Crystal record: Mn2Cu9Sb (P4/mmm)

Mn2Cu9Sb was derived from Mn2Ni9Sb (P4/mmm) by replacing Ni by Cu.

The geometry is from PBEsol (Quantum ESPRESSO, 45 Ry cutoff) under symmetry constraints. Single-point runs followed with r2SCAN (VASP) and N12 (VASP). Values from the machine-learned potential SevenNet-0 follow a separate relaxation.

Computing times, on virtual CPUs of a shared Intel Xeon server
Method | k-points | One run
PBEsol (Quantum ESPRESSO) | 9×9×3 | 3.6 min on 16 CPUs
N12 (VASP) | 9×9×3 | not given
r2SCAN (VASP) | 9×9×3 | not given
SevenNet-0 | n/a | under 1 s on 1 CPU
PBEsol+DMFT (w2dynamics) | 10×10×4 | not given
One run is the wall time to compute the 12-atom cell from scratch, at fixed geometry with those k-points, plus any analysis of its bands, orbitals and charges, which differs between methods. DMFT's k-points and times are for primitive cells, which can have fewer atoms, and one run covers its bands and all the iterations of its loop.

The formation energy's elemental references include antiferromagnetic fcc Mn. N12 is a nonseparable gradient functional of the Minnesota family, fitted to molecules and solids. The density of states is a broadened average over interpolated bands, and can be 20% or more from the value at the Fermi level itself. The spins were started parallel, and another order may lie lower.

Property | Method and value
Formation energy (eV/atom) | PBEsol gives 0.131, SevenNet-0 gives 0.110
Spin moment per atom (μB) | PBEsol gives 0.69, r2SCAN gives 0.74, N12 gives 0.64
Volume per atom (Å³) | PBEsol gives 12.67, SevenNet-0 gives 13.18
Bulk modulus (GPa) | SevenNet-0 gives 99
Density of states within 0.4 eV of E_F (states/eV per atom) | PBEsol gives 0.52, r2SCAN gives 0.35, N12 gives 0.61

It has no band gap in PBEsol, and the states at the Fermi level are mainly Mn d and Cu d. Dynamical mean-field theory (PBEsol+DMFT in w2dynamics; U = 6 eV and J = 0.76 eV on Mn d; a static U of 2 eV on Sb p) describes the paramagnet at 600 K. Such results depend on U and J, and some true Mott insulators stay metals. The paramagnet is a metal whose carriers scatter strongly off the large moments of Mn, so no mass enhancement is given. It has unscreened d moments of up to 3.6 μB.

At 0 K, SevenNet-0 finds no imaginary vibration in a supercell of 48 atoms. In PBEsol it is unstable against its elements.

{"space_group": "P4/mmm (No. 123)", "abc_angstrom": [3.756, 3.756, 10.783], "angles": [90, 90, 90], "sites": [["Mn", "2g", 0, 0, 0.3422], ["Cu", "1c", 0.5, 0.5, 0], ["Cu", "2e", 0, 0.5, 0.5], ["Cu", "2h", 0.5, 0.5, 0.3394], ["Cu", "4i", 0, 0.5, 0.1808], ["Sb", "1a", 0, 0, 0]]}